Relaxed structures: In2NBr

Hydrostatic pressure was applied to In2NBr. The atoms and the lattice relaxed at each pressure.

In2NBr (R3m), unstable to distortion according to a learned potential, relaxed in PBEsol (VASP):
{"group": "R3m", "cell": {"a": 3.596, "c": 25.188}, "sites": [["Br", "3a", 0, 0, 0.1535], ["In", "3a", 0, 0, 0.0325], ["In", "3a", 0, 0, 0.9018], ["N", "3a", 0, 0, 0.3546]]}

In2NBr (R3m), at 1 GPa, relaxed in PBEsol (VASP):
{"group": "R3m", "cell": {"a": 3.575, "c": 24.655}, "sites": [["Br", "3a", 0, 0, 0.1524], ["In", "3a", 0, 0, 0.0337], ["In", "3a", 0, 0, 0.9038], ["N", "3a", 0, 0, 0.3523]]}

In2NBr (R3m), at 2 GPa, relaxed in PBEsol (VASP):
{"group": "R3m", "cell": {"a": 3.552, "c": 24.302}, "sites": [["Br", "3a", 0, 0, 0.1517], ["In", "3a", 0, 0, 0.0348], ["In", "3a", 0, 0, 0.9056], ["N", "3a", 0, 0, 0.3502]]}

In2NBr (R3m), at 4 GPa, relaxed in PBEsol (VASP):
{"group": "R3m", "cell": {"a": 3.501, "c": 23.839}, "sites": [["Br", "3a", 0, 0, 0.8493], ["In", "3a", 0, 0, 0.091], ["In", "3a", 0, 0, 0.9633], ["N", "3a", 0, 0, 0.6541]]}
